Relaxed structures: Ba3CaNi

In Ba3CaNi, one Ni atom in 7 was replaced by Al or Co. All runs used one cell of 35 atoms, in which the atoms and the lattice relaxed.

Ba3CaNi (R-3m), relaxed in GAM (VASP):
{"group": "R-3m", "cell": {"a": 8.932, "c": 10.907}, "sites": [["Ba", "9e", 0, 0.5, 0], ["Ca", "3a", 0, 0, 0], ["Ni", "3b", 0, 0, 0.5]]}

Al substituting for Ni in Ba3CaNi (R-3m), 1 in 7, relaxed in PBEsol (our DFT code):
{"group": "R-3", "cell": {"a": 22.838, "c": 10.596}, "sites": [["Al", "3b", 0, 0, 0.5], ["Ba", "9e", 0, 0.5, 0], ["Ba", "18f", 0.0229, 0.6202, 0.3382], ["Ba", "18f", 0.0248, 0.1262, 0.3184], ["Ba", "18f", 0.073, 0.8556, 0.9999], ["Ca", "3a", 0, 0, 0], ["Ca", "18f", 0.0469, 0.2354, 0.6632], ["Ni", "18f", 0.0483, 0.2417, 0.1615]]}

Al substituting for Ni in Ba3CaNi (R-3m), 1 in 7, relaxed in GAM (VASP):
{"group": "R-3", "cell": {"a": 23.762, "c": 10.989}, "sites": [["Al", "3b", 0, 0, 0.5], ["Ba", "9e", 0, 0.5, 0], ["Ba", "18f", 0.0234, 0.6199, 0.3357], ["Ba", "18f", 0.0243, 0.123, 0.3261], ["Ba", "18f", 0.0725, 0.8563, 0.9997], ["Ca", "3a", 0, 0, 0], ["Ca", "18f", 0.0475, 0.2374, 0.6657], ["Ni", "18f", 0.0481, 0.24, 0.1636]]}

Al substituting for Ni in Ba3CaNi (R-3m), 1 in 7, relaxed in r2SCAN (our DFT code):
{"group": "R-3", "cell": {"a": 23.462, "c": 10.872}, "sites": [["Al", "3b", 0, 0, 0.5], ["Ba", "9e", 0, 0.5, 0], ["Ba", "18f", 0.0227, 0.62, 0.337], ["Ba", "18f", 0.0246, 0.126, 0.3194], ["Ba", "18f", 0.0732, 0.8559, 0], ["Ca", "3a", 0, 0, 0], ["Ca", "18f", 0.047, 0.2359, 0.664], ["Ni", "18f", 0.0479, 0.2413, 0.1625]]}

Al substituting for Ni in Ba3CaNi (R-3m), 1 in 7, relaxed in HSE06 (our DFT code):
{"group": "R-3", "cell": {"a": 23.577, "c": 10.921}, "sites": [["Al", "3b", 0, 0, 0.5], ["Ba", "9e", 0, 0.5, 0], ["Ba", "18f", 0.0229, 0.6201, 0.3365], ["Ba", "18f", 0.0246, 0.1257, 0.3205], ["Ba", "18f", 0.0731, 0.8558, 0.9999], ["Ca", "3a", 0, 0, 0], ["Ca", "18f", 0.0472, 0.2362, 0.6645], ["Ni", "18f", 0.0479, 0.2411, 0.1626]]}

Co substituting for Ni in Ba3CaNi (R-3m), 1 in 7, relaxed in GAM (VASP):
{"group": "R-3", "cell": {"a": 23.576, "c": 10.887}, "sites": [["Ba", "9e", 0, 0.5, 0], ["Ba", "18f", 0.0234, 0.1173, 0.3353], ["Ba", "18f", 0.0238, 0.619, 0.3338], ["Ba", "18f", 0.0714, 0.8572, 0.0001], ["Ca", "3a", 0, 0, 0], ["Ca", "18f", 0.0475, 0.2375, 0.6661], ["Co", "3b", 0, 0, 0.5], ["Ni", "18f", 0.0477, 0.2379, 0.1668]]}
